La4PtPd3 (Pmm2)

The starting structure is a calculated one from the Alexandria database (agm003553161).

r2SCAN: meta-GGA DFT (our DFT code), gave the structure
PBEsol: plane-wave DFT (our DFT code), relaxed for itself
PET-MAD-S 1.6: machine-learned potential, relaxed for itself
HSE06: hybrid DFT (our DFT code), relaxed for itself

Computing times, on virtual CPUs of a shared AMD EPYC server
Method | k-points | One run
r2SCAN (our DFT code) | 9×8×3 | 1.8 min on 1 CPU
r2SCAN (VASP) | 9×8×3 | not given
PBEsol (our DFT code) | 9×8×3 | 60 s on 1 CPU
rMS-RPBEl (VASP) | 9×8×3 | not given
LAK (VASP) | 9×8×3 | not given
HSE06 (our DFT code) | 9×8×3 | 64 s on 8 CPUs
PET-MAD-S 1.6 | n/a | under 1 s on 1 CPU
One run is the wall time to compute the 8-atom cell from scratch, at fixed geometry with those k-points, plus any analysis of its bands, orbitals and charges, which differs between methods.

HSE06 tends to make a metal's bands too wide and its moments too large, so a GGA is often nearer to measurement. The density of states is a broadened average over interpolated bands, and can be 20% or more from the value at the Fermi level itself. The k-mesh alone can make changes of about 3% in the density of states, so its trend here is hardly resolved.

data_La4PtPd3
_symmetry_space_group_name_H-M 'Pmm2'
_symmetry_Int_Tables_number 25
_cell_length_a 3.979
_cell_length_b 4.601
_cell_length_c 11.153
_cell_angle_alpha 90
_cell_angle_beta 90
_cell_angle_gamma 90
loop_
_atom_site_label
_atom_site_fract_x
_atom_site_fract_y
_atom_site_fract_z
Pd1 0 0 0.2779
Pd2 0 0.5 0.4522
Pd3 0.5 0 0.7748
La1 0 0 0
La2 0 0.5 0.7334
La3 0.5 0 0.4991
La4 0.5 0.5 0.2273
Pt1 0.5 0.5 0.9557

At 0 K, PBEsol finds no imaginary vibration at the zone centre.

Property | r2SCAN | PBEsol | PET-MAD-S 1.6 | HSE06
Formation energy (eV/atom) | −0.962 | −0.855 | −0.969 | −1.046
Bulk modulus (GPa) | n/a | 79 | 59 | n/a
Density of states within 0.4 eV of E_F (states/eV per atom) | 0.74 | 0.75 | n/a | 0.61
Shear modulus (GPa) | n/a | 21 | 14 | n/a